Relaxed structures: SnS2

A uniaxial stress strained SnS2 along [001]. Positive strain is tensile. The atoms and the rest of the lattice relaxed, so that the only stress is the imposed one.

SnS2 (I4/m), unstable to distortion according to a learned potential, relaxed in LDA (SIESTA):
{"group": "I4/m", "cell": {"a": 13.047, "c": 3.733}, "sites": [["S", "8h", 0.0411, 0.6802, 0.5], ["S", "8h", 0.1448, 0.1949, 0], ["Sn", "8h", 0.1578, 0.3299, 0.5]]}

SnS2 (I4/m), -1.5% uniaxial strain along [001], relaxed in PBEsol (VASP):
{"group": "I4/m", "cell": {"a": 13.183, "c": 3.661}, "sites": [["S", "8h", 0.0412, 0.6668, 0.5], ["S", "8h", 0.1451, 0.1959, 0], ["Sn", "8h", 0.1604, 0.3304, 0.5]]}

SnS2 (I4/m), -1.5% uniaxial strain along [001], relaxed in LDA (SIESTA):
{"group": "I4/m", "cell": {"a": 13.124, "c": 3.677}, "sites": [["S", "8h", 0.0403, 0.6797, 0.5], ["S", "8h", 0.1446, 0.1954, 0], ["Sn", "8h", 0.159, 0.3306, 0.5]]}

SnS2 (I4/m), -0.75% uniaxial strain along [001], relaxed in PBEsol (VASP):
{"group": "I4/m", "cell": {"a": 13.137, "c": 3.689}, "sites": [["S", "8h", 0.0415, 0.6689, 0.5], ["S", "8h", 0.1453, 0.1957, 0], ["Sn", "8h", 0.1594, 0.3301, 0.5]]}

SnS2 (I4/m), -0.75% uniaxial strain along [001], relaxed in LDA (SIESTA):
{"group": "I4/m", "cell": {"a": 13.086, "c": 3.705}, "sites": [["S", "8h", 0.0407, 0.68, 0.5], ["S", "8h", 0.1447, 0.1951, 0], ["Sn", "8h", 0.1584, 0.3303, 0.5]]}

SnS2 (I4/m), +0.75% uniaxial strain along [001], relaxed in PBEsol (VASP):
{"group": "I4/m", "cell": {"a": 13.052, "c": 3.744}, "sites": [["S", "8h", 0.042, 0.6707, 0.5], ["S", "8h", 0.1456, 0.1952, 0], ["Sn", "8h", 0.1578, 0.3294, 0.5]]}

SnS2 (I4/m), +0.75% uniaxial strain along [001], relaxed in LDA (SIESTA):
{"group": "I4/m", "cell": {"a": 13.009, "c": 3.761}, "sites": [["S", "8h", 0.0416, 0.68, 0.5], ["S", "8h", 0.1449, 0.1946, 0], ["Sn", "8h", 0.1572, 0.3296, 0.5]]}

SnS2 (I4/m), +1.5% uniaxial strain along [001], relaxed in PBEsol (VASP):
{"group": "I4/m", "cell": {"a": 13.012, "c": 3.772}, "sites": [["S", "8h", 0.0423, 0.6713, 0.5], ["S", "8h", 0.1457, 0.195, 0], ["Sn", "8h", 0.1573, 0.3292, 0.5]]}

SnS2 (I4/m), +1.5% uniaxial strain along [001], relaxed in LDA (SIESTA):
{"group": "I4/m", "cell": {"a": 12.971, "c": 3.789}, "sites": [["S", "8h", 0.042, 0.6801, 0.5], ["S", "8h", 0.145, 0.1943, 0], ["Sn", "8h", 0.1566, 0.3292, 0.5]]}

SnS2 (I4/m), +1.5% uniaxial strain along [001], other dimensions held, relaxed in PBEsol (VASP):
{"group": "I4/m", "cell": {"a": 13.094, "c": 3.772}, "sites": [["S", "8h", 0.042, 0.671, 0.5], ["S", "8h", 0.1462, 0.1963, 0], ["Sn", "8h", 0.1578, 0.3298, 0.5]]}

SnS2 (I4/m), +1.5% uniaxial strain along [001], other dimensions held, relaxed in LDA (SIESTA):
{"group": "I4/m", "cell": {"a": 13.047, "c": 3.789}, "sites": [["S", "8h", 0.0417, 0.6795, 0.5], ["S", "8h", 0.1454, 0.1955, 0], ["Sn", "8h", 0.1571, 0.3298, 0.5]]}
